Relaxed structures: CoNiC2O6

In CoNiC2O6, one Ni atom in 4 was replaced by Al or Cu. All runs used one cell of 40 atoms, in which the atoms and the lattice relaxed.

Al substituting for Ni in CoNiC2O6 (R-3), 1 in 4, spin-polarized, relaxed in PBE (VASP):
{"group": "R-3", "cell": {"a": 9.297, "c": 14.949}, "sites": [["Al", "3a", 0, 0, 0], ["C", "6c", 0, 0, 0.2504], ["C", "18f", 0.0035, 0.506, 0.7462], ["Co", "3b", 0, 0, 0.5], ["Co", "9d", 0, 0.5, 0.5], ["Ni", "9e", 0, 0.5, 0], ["O", "18f", 0.0014, 0.861, 0.2499], ["O", "18f", 0.0017, 0.3577, 0.2495], ["O", "18f", 0.0309, 0.8291, 0.5847], ["O", "18f", 0.0317, 0.185, 0.0746]]}

Cu substituting for Ni in CoNiC2O6 (R-3), 1 in 4, spin-polarized, relaxed in PBE (VASP):
{"group": "R-3", "cell": {"a": 9.333, "c": 14.991}, "sites": [["C", "6c", 0, 0, 0.2513], ["C", "18f", 0.0018, 0.5025, 0.2495], ["Co", "3b", 0, 0, 0.5], ["Co", "9d", 0, 0.5, 0.5], ["Cu", "3a", 0, 0, 0], ["Ni", "9e", 0, 0.5, 0], ["O", "18f", 0.001, 0.3628, 0.2508], ["O", "18f", 0.0012, 0.8614, 0.2509], ["O", "18f", 0.0252, 0.8335, 0.584], ["O", "18f", 0.0271, 0.1969, 0.0866]]}
